Relaxed structures: Ca8Mg4Pd11AuAs16

A second Au atom was put on Pd sites at different distances from the first, in Au-doped Ca2MgPd3As4. All runs used one cell of 40 atoms, in which the atoms and the lattice relaxed.

Ca8Mg4Pd11AuAs16 (I-4m2), relaxed in r2SCAN:
{"group": "I-4m2", "cell": {"a": 8.523, "c": 21.76}, "sites": [["As", "2c", 0, 0.5, 0.25], ["As", "2d", 0, 0.5, 0.75], ["As", "4e", 0, 0, 0.2494], ["As", "8h", 0.2493, 0.2507, 0.25], ["As", "8i", 0, 0.2491, 0.5737], ["As", "8i", 0, 0.258, 0.073], ["Au", "2a", 0, 0, 0], ["Ca", "8i", 0, 0.2479, 0.37], ["Ca", "8i", 0, 0.2508, 0.8701], ["Mg", "8g", 0.2475, 0.2475, 0.5], ["Pd", "2b", 0, 0, 0.5], ["Pd", "4f", 0, 0.5, 0.5027], ["Pd", "8i", 0, 0.2495, 0.6874], ["Pd", "8i", 0, 0.2502, 0.1864]]}

Ca8Mg4Pd11AuAs16 (I-4m2), relaxed in PBEsol:
{"group": "I-4m2", "cell": {"a": 8.4, "c": 21.869}, "sites": [["As", "2c", 0, 0.5, 0.25], ["As", "2d", 0, 0.5, 0.75], ["As", "4e", 0, 0, 0.2494], ["As", "8h", 0.2493, 0.2507, 0.25], ["As", "8i", 0, 0.2492, 0.5739], ["As", "8i", 0, 0.2584, 0.0732], ["Au", "2a", 0, 0, 0], ["Ca", "8i", 0, 0.2478, 0.3714], ["Ca", "8i", 0, 0.2504, 0.8716], ["Mg", "8g", 0.2476, 0.2476, 0.5], ["Pd", "2b", 0, 0, 0.5], ["Pd", "4f", 0, 0.5, 0.5025], ["Pd", "8i", 0, 0.2496, 0.6858], ["Pd", "8i", 0, 0.2503, 0.1848]]}

Ca4Mg2Pd5AuAs8 (Amm2), close pair, relaxed in r2SCAN:
{"group": "Amm2", "cell": {"a": 4.268, "b": 8.549, "c": 21.809}, "sites": [["As", "2a", 0, 0, 0.3228], ["As", "2a", 0, 0, 0.8249], ["As", "2b", 0.5, 0, 0.001], ["As", "2b", 0.5, 0, 0.4994], ["As", "4d", 0, 0.2482, 0.5], ["As", "4e", 0.5, 0.2397, 0.6763], ["Au", "2b", 0.5, 0, 0.2451], ["Ca", "2a", 0, 0, 0.1191], ["Ca", "2a", 0, 0, 0.6188], ["Ca", "4e", 0.5, 0.2481, 0.881], ["Mg", "4d", 0, 0.2449, 0.7502], ["Pd", "2a", 0, 0, 0.4359], ["Pd", "2a", 0, 0, 0.9385], ["Pd", "2b", 0.5, 0, 0.7536], ["Pd", "4e", 0.5, 0.2492, 0.563]]}

Ca4Mg2Pd5AuAs8 (Amm2), close pair, relaxed in PBEsol:
{"group": "Amm2", "cell": {"a": 4.196, "b": 8.411, "c": 21.997}, "sites": [["As", "2a", 0, 0, 0.0009], ["As", "2a", 0, 0, 0.4994], ["As", "2b", 0.5, 0, 0.3232], ["As", "2b", 0.5, 0, 0.825], ["As", "4d", 0, 0.2399, 0.676], ["As", "4e", 0.5, 0.2482, 0.4999], ["Au", "2a", 0, 0, 0.2462], ["Ca", "2b", 0.5, 0, 0.121], ["Ca", "2b", 0.5, 0, 0.6205], ["Ca", "4d", 0, 0.248, 0.8792], ["Mg", "4e", 0.5, 0.2446, 0.7501], ["Pd", "2a", 0, 0, 0.753], ["Pd", "2b", 0.5, 0, 0.4339], ["Pd", "2b", 0.5, 0, 0.9364], ["Pd", "4d", 0, 0.2493, 0.565]]}

Ca4Mg2Pd5AuAs8 (P-42m), far pair, relaxed in r2SCAN:
{"group": "P-42m", "cell": {"a": 6.053, "c": 10.867}, "sites": [["As", "1b", 0.5, 0.5, 0.5], ["As", "1c", 0, 0, 0.5], ["As", "2f", 0, 0.5, 0.5], ["As", "4n", 0.257, 0.257, 0.1474], ["Au", "1a", 0, 0, 0], ["Ca", "4n", 0.2488, 0.2488, 0.7374], ["Mg", "2e", 0, 0.5, 0], ["Pd", "1d", 0.5, 0.5, 0], ["Pd", "4n", 0.2497, 0.2497, 0.3748]]}

Ca4Mg2Pd5AuAs8 (P-42m), far pair, relaxed in PBEsol:
{"group": "P-42m", "cell": {"a": 5.953, "c": 10.961}, "sites": [["As", "1b", 0.5, 0.5, 0.5], ["As", "1c", 0, 0, 0.5], ["As", "2f", 0, 0.5, 0.5], ["As", "4n", 0.2575, 0.2575, 0.1481], ["Au", "1a", 0, 0, 0], ["Ca", "4n", 0.2482, 0.2482, 0.741], ["Mg", "2e", 0, 0.5, 0], ["Pd", "1d", 0.5, 0.5, 0], ["Pd", "4n", 0.2499, 0.2499, 0.3708]]}
